Relaxed structures: Na3TaS4

In Na3TaS4, a fraction x of the S atoms was replaced by Se. Every composition used one cell of 8 atoms with 4 of these sites, and the atoms and the lattice relaxed.

Na3TaS4 (I-42m), relaxed in AM05 (VASP):
{"group": "I-42m", "cell": {"a": 6.21, "c": 11.874}, "sites": [["Na", "2a", 0, 0, 0], ["Na", "4d", 0, 0.5, 0.25], ["S", "8i", 0.2123, 0.2123, 0.6095], ["Ta", "2b", 0, 0, 0.5]]}

Na3TaS4 (I-42m), relaxed in r2SCAN+D3(BJ)-ATM (our DFT code):
{"group": "I-42m", "cell": {"a": 6.136, "c": 11.701}, "sites": [["Na", "2a", 0, 0, 0], ["Na", "4d", 0, 0.5, 0.25], ["S", "8i", 0.2152, 0.2152, 0.611], ["Ta", "2b", 0, 0, 0.5]]}

Na3TaS4 (I-42m), relaxed in MS-PBEl (VASP):
{"group": "I-42m", "cell": {"a": 6.229, "c": 11.992}, "sites": [["Na", "2a", 0, 0, 0], ["Na", "4d", 0, 0.5, 0.25], ["S", "8i", 0.212, 0.212, 0.6094], ["Ta", "2b", 0, 0, 0.5]]}

Na3TaS4 (I-42m), relaxed in HISS (our DFT code):
{"group": "I-42m", "cell": {"a": 6.18, "c": 11.819}, "sites": [["Na", "2a", 0, 0, 0], ["Na", "4d", 0, 0.5, 0.25], ["S", "8i", 0.2125, 0.2125, 0.6098], ["Ta", "2b", 0, 0, 0.5]]}

Na3TaS4 (I-42m), relaxed in vdW-DF-cx (SIESTA):
{"group": "I-42m", "cell": {"a": 6.207, "c": 11.736}, "sites": [["Na", "2a", 0, 0, 0], ["Na", "4d", 0, 0.5, 0.25], ["S", "8i", 0.2133, 0.2133, 0.6103], ["Ta", "2b", 0, 0, 0.5]]}

Na3TaSeS3 (Cm), relaxed in PBEsol (our DFT code):
{"group": "Cm", "cell": {"a": 8.901, "b": 8.717, "c": 7.323, "beta": 125.82}, "sites": [["Na", "2a", 0.0064, 0, 0.9958], ["Na", "4b", 0.0089, 0.2591, 0.5102], ["S", "2a", 0.389, 0, 0.2143], ["S", "4b", 0.3856, 0.2138, 0.776], ["Se", "2a", 0.3239, 0.5, 0.2229], ["Ta", "2a", 0.4917, 0, 0.9946]]}

Na3TaSeS3 (Cm), relaxed in HISS (our DFT code):
{"group": "Cm", "cell": {"a": 8.921, "b": 8.776, "c": 7.364, "beta": 125.93}, "sites": [["Na", "2a", 0.0057, 0, 0.9946], ["Na", "4b", 0.0077, 0.259, 0.5094], ["S", "2a", 0.3908, 0, 0.2137], ["S", "4b", 0.3864, 0.2115, 0.7777], ["Se", "2a", 0.3234, 0.5, 0.2226], ["Ta", "2a", 0.4919, 0, 0.9949]]}

Na3TaSeS3 (Cm), relaxed in HSE06 (our DFT code):
{"group": "Cm", "cell": {"a": 8.939, "b": 8.802, "c": 7.385, "beta": 125.95}, "sites": [["Na", "2a", 0.0057, 0, 0.9946], ["Na", "4b", 0.0074, 0.2589, 0.5092], ["S", "2a", 0.3909, 0, 0.2142], ["S", "4b", 0.3863, 0.2118, 0.7775], ["Se", "2a", 0.3241, 0.5, 0.2229], ["Ta", "2a", 0.492, 0, 0.9949]]}

Na3TaSe2S2 (Fmm2), relaxed in r2SCAN (our DFT code):
{"group": "Fmm2", "cell": {"a": 8.781, "b": 9.124, "c": 11.982}, "sites": [["Na", "4a", 0, 0, 0.0042], ["Na", "8b", 0.25, 0.25, 0.24], ["S", "8d", 0.2127, 0, 0.6138], ["Se", "8c", 0, 0.2166, 0.3914], ["Ta", "4a", 0, 0, 0.5053]]}

Na3TaSe2S2 (Fmm2), relaxed in PBEsol (our DFT code):
{"group": "Fmm2", "cell": {"a": 8.693, "b": 9.153, "c": 11.954}, "sites": [["Na", "4a", 0, 0, 0.0021], ["Na", "8b", 0.25, 0.25, 0.2388], ["S", "8d", 0.2142, 0, 0.6146], ["Se", "8c", 0, 0.2157, 0.3926], ["Ta", "4a", 0, 0, 0.506]]}

Na3TaSe2S2 (Fmm2), relaxed in AM05 (VASP):
{"group": "Fmm2", "cell": {"a": 8.801, "b": 9.194, "c": 12.092}, "sites": [["Na", "4a", 0, 0, 0.0028], ["Na", "8b", 0.25, 0.25, 0.2396], ["S", "8d", 0.2116, 0, 0.6131], ["Se", "8c", 0, 0.2143, 0.3929], ["Ta", "4a", 0, 0, 0.5057]]}

Na3TaSe2S2 (Fmm2), relaxed in r2SCAN+D3(BJ)-ATM (our DFT code):
{"group": "Fmm2", "cell": {"a": 8.708, "b": 9.096, "c": 11.858}, "sites": [["Na", "4a", 0, 0, 0.0036], ["Na", "8b", 0.25, 0.25, 0.2394], ["S", "8d", 0.2143, 0, 0.6148], ["Se", "8c", 0, 0.2174, 0.3912], ["Ta", "4a", 0, 0, 0.5055]]}

Na3TaSe2S2 (Fmm2), relaxed in HISS (our DFT code):
{"group": "Fmm2", "cell": {"a": 8.791, "b": 9.13, "c": 12.028}, "sites": [["Na", "4a", 0, 0, 0.0042], ["Na", "8b", 0.25, 0.25, 0.2401], ["S", "8d", 0.211, 0, 0.6129], ["Se", "8c", 0, 0.2152, 0.3922], ["Ta", "4a", 0, 0, 0.5054]]}

Na3TaSe2S2 (Fmm2), relaxed in HSE06 (our DFT code):
{"group": "Fmm2", "cell": {"a": 8.822, "b": 9.14, "c": 12.067}, "sites": [["Na", "4a", 0, 0, 0.0044], ["Na", "8b", 0.25, 0.25, 0.2403], ["S", "8d", 0.2112, 0, 0.6129], ["Se", "8c", 0, 0.2157, 0.3919], ["Ta", "4a", 0, 0, 0.5054]]}

Na3TaSe3S (Cm), relaxed in PBEsol (our DFT code):
{"group": "Cm", "cell": {"a": 8.872, "b": 9.145, "c": 7.405, "beta": 125.07}, "sites": [["Na", "2a", 0.0081, 0, 0.9999], ["Na", "4b", 0.499, 0.241, 0.4881], ["S", "2a", 0.3912, 0, 0.2209], ["Se", "2a", 0.3277, 0.5, 0.2323], ["Se", "4b", 0.3887, 0.2155, 0.7822], ["Ta", "2a", 0.4975, 0, 0.0063]]}

Na3TaSe3S (Cm), relaxed in HISS (our DFT code):
{"group": "Cm", "cell": {"a": 8.955, "b": 9.15, "c": 7.477, "beta": 125.4}, "sites": [["Na", "2a", 0.0099, 0, 0.0029], ["Na", "4b", 0.4982, 0.2411, 0.4897], ["S", "2a", 0.3943, 0, 0.2188], ["Se", "2a", 0.3249, 0.5, 0.2292], ["Se", "4b", 0.3885, 0.2144, 0.7821], ["Ta", "2a", 0.4974, 0, 0.0056]]}

Na3TaSe4 (I-42m), relaxed in MS-PBEl (VASP):
{"group": "I-42m", "cell": {"a": 6.53, "c": 12.506}, "sites": [["Na", "2a", 0, 0, 0], ["Na", "4d", 0, 0.5, 0.25], ["Se", "8i", 0.2133, 0.2133, 0.6101], ["Ta", "2b", 0, 0, 0.5]]}

Na3TaSe4 (I-42m), relaxed in HISS (our DFT code):
{"group": "I-42m", "cell": {"a": 6.47, "c": 12.35}, "sites": [["Na", "2a", 0, 0, 0], ["Na", "4d", 0, 0.5, 0.25], ["Se", "8i", 0.214, 0.214, 0.6105], ["Ta", "2b", 0, 0, 0.5]]}

Na3TaSe4 (I-42m), relaxed in vdW-DF-cx (SIESTA):
{"group": "I-42m", "cell": {"a": 6.458, "c": 12.308}, "sites": [["Na", "2a", 0, 0, 0], ["Na", "4d", 0, 0.5, 0.25], ["Se", "8i", 0.2159, 0.2159, 0.611], ["Ta", "2b", 0, 0, 0.5]]}
